Relaxed structures: AgAlS2

Hydrostatic pressure was applied to AgAlS2. The atoms and the lattice relaxed at each pressure.

AgAlS2 (I-42d), relaxed in r2SCAN+D3(BJ) (our DFT code):
{"group": "I-42d", "cell": {"a": 5.703, "c": 10.276}, "sites": [["Ag", "4a", 0, 0, 0], ["Al", "4b", 0, 0, 0.5], ["S", "8d", 0.2058, 0.75, 0.625]]}

AgAlS2 (I-42d), at 0.5 GPa, relaxed in r2SCAN (our DFT code):
{"group": "I-42d", "cell": {"a": 5.719, "c": 10.314}, "sites": [["Ag", "4a", 0, 0, 0], ["Al", "4b", 0, 0, 0.5], ["S", "8d", 0.2053, 0.75, 0.625]]}

AgAlS2 (I-42d), at 0.5 GPa, relaxed in PBEsol (our DFT code):
{"group": "I-42d", "cell": {"a": 5.616, "c": 10.422}, "sites": [["Ag", "4a", 0, 0, 0], ["Al", "4b", 0, 0, 0.5], ["S", "8d", 0.2131, 0.75, 0.625]]}

AgAlS2 (I-42d), at 0.5 GPa, relaxed in r2SCAN+D3(BJ) (our DFT code):
{"group": "I-42d", "cell": {"a": 5.692, "c": 10.245}, "sites": [["Ag", "4a", 0, 0, 0], ["Al", "4b", 0, 0, 0.5], ["S", "8d", 0.2062, 0.75, 0.625]]}

AgAlS2 (I-42d), at 0.5 GPa, relaxed in OFR2 (VASP):
{"group": "I-42d", "cell": {"a": 5.664, "c": 10.314}, "sites": [["Ag", "4a", 0, 0, 0], ["Al", "4b", 0, 0, 0.5], ["S", "8d", 0.2091, 0.75, 0.625]]}

AgAlS2 (I-42d), at 1 GPa, relaxed in r2SCAN (our DFT code):
{"group": "I-42d", "cell": {"a": 5.708, "c": 10.284}, "sites": [["Ag", "4a", 0, 0, 0], ["Al", "4b", 0, 0, 0.5], ["S", "8d", 0.2057, 0.75, 0.625]]}

AgAlS2 (I-42d), at 1 GPa, relaxed in r2SCAN+D3(BJ) (our DFT code):
{"group": "I-42d", "cell": {"a": 5.682, "c": 10.215}, "sites": [["Ag", "4a", 0, 0, 0], ["Al", "4b", 0, 0, 0.5], ["S", "8d", 0.2066, 0.75, 0.625]]}

AgAlS2 (I-42d), at 1.5 GPa, relaxed in r2SCAN (our DFT code):
{"group": "I-42d", "cell": {"a": 5.697, "c": 10.254}, "sites": [["Ag", "4a", 0, 0, 0], ["Al", "4b", 0, 0, 0.5], ["S", "8d", 0.206, 0.75, 0.625]]}

AgAlS2 (I-42d), at 1.5 GPa, relaxed in PBEsol (our DFT code):
{"group": "I-42d", "cell": {"a": 5.596, "c": 10.367}, "sites": [["Ag", "4a", 0, 0, 0], ["Al", "4b", 0, 0, 0.5], ["S", "8d", 0.2137, 0.75, 0.625]]}

AgAlS2 (I-42d), at 1.5 GPa, relaxed in AM05 (VASP):
{"group": "I-42d", "cell": {"a": 5.606, "c": 10.396}, "sites": [["Ag", "4a", 0, 0, 0], ["Al", "4b", 0, 0, 0.5], ["S", "8d", 0.2129, 0.75, 0.625]]}

AgAlS2 (I-42d), at 1.5 GPa, relaxed in r2SCAN+D3(BJ) (our DFT code):
{"group": "I-42d", "cell": {"a": 5.673, "c": 10.184}, "sites": [["Ag", "4a", 0, 0, 0], ["Al", "4b", 0, 0, 0.5], ["S", "8d", 0.207, 0.75, 0.625]]}

AgAlS2 (I-42d), at 1.5 GPa, relaxed in OFR2 (VASP):
{"group": "I-42d", "cell": {"a": 5.644, "c": 10.254}, "sites": [["Ag", "4a", 0, 0, 0], ["Al", "4b", 0, 0, 0.5], ["S", "8d", 0.2097, 0.75, 0.625]]}
